Relaxed structures: CdHgSeTe

Biaxial strain was applied to CdHgSeTe in the (001) plane. Positive strain is tensile. Indices refer to the conventional cell of the ordered crystal (Pmm2). On the tetragonal axes of the simpler crystal in which Se and Te aren't told apart, (001) is of the type {001}. The atoms and the rest of the lattice relaxed, so that the only stress is the imposed one.

CdHgSeTe (Pmm2), -1% biaxial strain in the (001) plane, relaxed in PBE (GPAW):
{"group": "Pmm2", "cell": {"a": 4.502, "b": 4.51, "c": 6.494}, "sites": [["Cd", "1a", 0, 0, 0.0163], ["Hg", "1d", 0.5, 0.5, 0.4856], ["Se", "1c", 0.5, 0, 0.2456], ["Te", "1b", 0, 0.5, 0.7524]]}

CdHgSeTe (Pmm2), -2% biaxial strain in the (001) plane, relaxed in PBE (GPAW):
{"group": "Pmm2", "cell": {"a": 4.457, "b": 4.464, "c": 6.579}, "sites": [["Cd", "1a", 0, 0, 0.0162], ["Hg", "1d", 0.5, 0.5, 0.4857], ["Se", "1c", 0.5, 0, 0.2457], ["Te", "1b", 0, 0.5, 0.7524]]}

CdHgSeTe (Pmm2), -3% biaxial strain in the (001) plane, relaxed in PBE (GPAW):
{"group": "Pmm2", "cell": {"a": 4.411, "b": 4.419, "c": 6.664}, "sites": [["Cd", "1a", 0, 0, 0.016], ["Hg", "1d", 0.5, 0.5, 0.4858], ["Se", "1c", 0.5, 0, 0.2458], ["Te", "1b", 0, 0.5, 0.7524]]}

CdHgSeTe (Pmm2), -3% biaxial strain in the (001) plane, other dimensions held, relaxed in PBE (GPAW):
{"group": "Pmm2", "cell": {"a": 4.411, "b": 4.419, "c": 6.407}, "sites": [["Cd", "1a", 0, 0, 0.0166], ["Hg", "1d", 0.5, 0.5, 0.485], ["Se", "1c", 0.5, 0, 0.2457], ["Te", "1b", 0, 0.5, 0.7527]]}
